Relaxed structures: BiSb5Se2Te7

In BiSb5Se2Te7, one Se atom in 6 (3-fold site) was replaced by P, S or As. All runs used one cell of 45 atoms, in which the atoms and the lattice relaxed.

P substituting for Se (3-fold site) in BiSb5Se2Te7 (P3m1), 1 in 6, relaxed in r2SCAN+D3(BJ):
{"group": "P31m", "cell": {"a": 7.324, "c": 30.238}, "sites": [["Bi", "1a", 0, 0, 0.7197], ["Bi", "2b", "1/3", "2/3", 0.7242], ["P", "1a", 0, 0, 0.5412], ["Sb", "1a", 0, 0, 0.9366], ["Sb", "2b", "1/3", "2/3", 0.9366], ["Sb", "3c", 0, 0.3333, 0.069], ["Sb", "3c", 0, 0.3333, 0.2815], ["Sb", "3c", 0, 0.6664, 0.3989], ["Sb", "3c", 0, 0.6876, 0.5859], ["Se", "1a", 0, 0, 0.339], ["Se", "2b", "1/3", "2/3", 0.3389], ["Se", "2b", "1/3", "2/3", 0.5407], ["Te", "1a", 0, 0, 0.1259], ["Te", "2b", "1/3", "2/3", 0.1259], ["Te", "3c", 0, 0.332, 0.4551], ["Te", "3c", 0, 0.3334, 0.8799], ["Te", "3c", 0, 0.3345, 0.6541], ["Te", "3c", 0, 0.6666, 0.2243], ["Te", "3c", 0, 0.6667, 0.0031], ["Te", "3c", 0, 0.6689, 0.783]]}

P substituting for Se (3-fold site) in BiSb5Se2Te7 (P3m1), 1 in 6, relaxed in rVV10:
{"group": "P31m", "cell": {"a": 7.501, "c": 30.241}, "sites": [["Bi", "1a", 0, 0, 0.7213], ["Bi", "2b", "1/3", "2/3", 0.726], ["P", "1a", 0, 0, 0.5395], ["Sb", "1a", 0, 0, 0.9353], ["Sb", "2b", "1/3", "2/3", 0.9354], ["Sb", "3c", 0, 0.3332, 0.0707], ["Sb", "3c", 0, 0.3333, 0.2794], ["Sb", "3c", 0, 0.6663, 0.3997], ["Sb", "3c", 0, 0.688, 0.585], ["Se", "1a", 0, 0, 0.3383], ["Se", "2b", "1/3", "2/3", 0.3381], ["Se", "2b", "1/3", "2/3", 0.5389], ["Te", "1a", 0, 0, 0.1285], ["Te", "2b", "1/3", "2/3", 0.1284], ["Te", "3c", 0, 0.3318, 0.4566], ["Te", "3c", 0, 0.3334, 0.8778], ["Te", "3c", 0, 0.3343, 0.655], ["Te", "3c", 0, 0.6666, 0.2214], ["Te", "3c", 0, 0.6666, 0.0033], ["Te", "3c", 0, 0.669, 0.7856]]}

S substituting for Se (3-fold site) in BiSb5Se2Te7 (P3m1), 1 in 6, relaxed in r2SCAN+D3(BJ):
{"group": "P31m", "cell": {"a": 7.342, "c": 30.57}, "sites": [["Bi", "1a", 0, 0, 0.7234], ["Bi", "2b", "1/3", "2/3", 0.7239], ["S", "1a", 0, 0, 0.5486], ["Sb", "1a", 0, 0, 0.9382], ["Sb", "2b", "1/3", "2/3", 0.9383], ["Sb", "3c", 0, 0.3333, 0.0687], ["Sb", "3c", 0, 0.3336, 0.2803], ["Sb", "3c", 0, 0.6667, 0.3957], ["Sb", "3c", 0, 0.672, 0.589], ["Se", "1a", 0, 0, 0.3377], ["Se", "2b", "1/3", "2/3", 0.3374], ["Se", "2b", "1/3", "2/3", 0.5432], ["Te", "1a", 0, 0, 0.1245], ["Te", "2b", "1/3", "2/3", 0.1245], ["Te", "3c", 0, 0.332, 0.4514], ["Te", "3c", 0, 0.3334, 0.8822], ["Te", "3c", 0, 0.3361, 0.654], ["Te", "3c", 0, 0.6666, 0.2242], ["Te", "3c", 0, 0.6667, 0.0031], ["Te", "3c", 0, 0.6676, 0.7824]]}

S substituting for Se (3-fold site) in BiSb5Se2Te7 (P3m1), 1 in 6, relaxed in rVV10:
{"group": "P31m", "cell": {"a": 7.519, "c": 30.35}, "sites": [["Bi", "1a", 0, 0, 0.7249], ["Bi", "2b", "1/3", "2/3", 0.7254], ["S", "1a", 0, 0, 0.5456], ["Sb", "1a", 0, 0, 0.9363], ["Sb", "2b", "1/3", "2/3", 0.9363], ["Sb", "3c", 0, 0.3333, 0.0705], ["Sb", "3c", 0, 0.3335, 0.2788], ["Sb", "3c", 0, 0.6663, 0.3978], ["Sb", "3c", 0, 0.6727, 0.5873], ["Se", "1a", 0, 0, 0.3376], ["Se", "2b", "1/3", "2/3", 0.3374], ["Se", "2b", "1/3", "2/3", 0.5402], ["Te", "1a", 0, 0, 0.1277], ["Te", "2b", "1/3", "2/3", 0.1276], ["Te", "3c", 0, 0.3317, 0.4546], ["Te", "3c", 0, 0.3335, 0.8789], ["Te", "3c", 0, 0.3366, 0.6541], ["Te", "3c", 0, 0.6667, 0.2213], ["Te", "3c", 0, 0.6667, 0.0029], ["Te", "3c", 0, 0.6677, 0.7852]]}

As substituting for Se (3-fold site) in BiSb5Se2Te7 (P3m1), 1 in 6, relaxed in r2SCAN+D3(BJ):
{"group": "P31m", "cell": {"a": 7.334, "c": 30.256}, "sites": [["As", "1a", 0, 0, 0.5382], ["Bi", "1a", 0, 0, 0.7209], ["Bi", "2b", "1/3", "2/3", 0.7246], ["Sb", "1a", 0, 0, 0.9368], ["Sb", "2b", "1/3", "2/3", 0.9367], ["Sb", "3c", 0, 0.3333, 0.0689], ["Sb", "3c", 0, 0.3334, 0.281], ["Sb", "3c", 0, 0.6669, 0.3982], ["Sb", "3c", 0, 0.6814, 0.5869], ["Se", "1a", 0, 0, 0.3386], ["Se", "2b", "1/3", "2/3", 0.3385], ["Se", "2b", "1/3", "2/3", 0.5416], ["Te", "1a", 0, 0, 0.1257], ["Te", "2b", "1/3", "2/3", 0.1257], ["Te", "3c", 0, 0.3325, 0.4544], ["Te", "3c", 0, 0.3328, 0.655], ["Te", "3c", 0, 0.3332, 0.8802], ["Te", "3c", 0, 0.6665, 0.2241], ["Te", "3c", 0, 0.6666, 0.0032], ["Te", "3c", 0, 0.6679, 0.7836]]}

As substituting for Se (3-fold site) in BiSb5Se2Te7 (P3m1), 1 in 6, relaxed in rVV10:
{"group": "P31m", "cell": {"a": 7.515, "c": 30.239}, "sites": [["As", "1a", 0, 0, 0.5362], ["Bi", "1a", 0, 0, 0.7226], ["Bi", "2b", "1/3", "2/3", 0.7263], ["Sb", "1a", 0, 0, 0.9356], ["Sb", "2b", "1/3", "2/3", 0.9356], ["Sb", "3c", 0, 0.3333, 0.0706], ["Sb", "3c", 0, 0.3338, 0.2789], ["Sb", "3c", 0, 0.6673, 0.3988], ["Sb", "3c", 0, 0.6801, 0.5861], ["Se", "1a", 0, 0, 0.338], ["Se", "2b", "1/3", "2/3", 0.3377], ["Se", "2b", "1/3", "2/3", 0.5397], ["Te", "1a", 0, 0, 0.1283], ["Te", "2b", "1/3", "2/3", 0.1282], ["Te", "3c", 0, 0.332, 0.4558], ["Te", "3c", 0, 0.332, 0.6558], ["Te", "3c", 0, 0.3332, 0.8781], ["Te", "3c", 0, 0.6665, 0.0035], ["Te", "3c", 0, 0.6666, 0.2211], ["Te", "3c", 0, 0.6677, 0.7861]]}
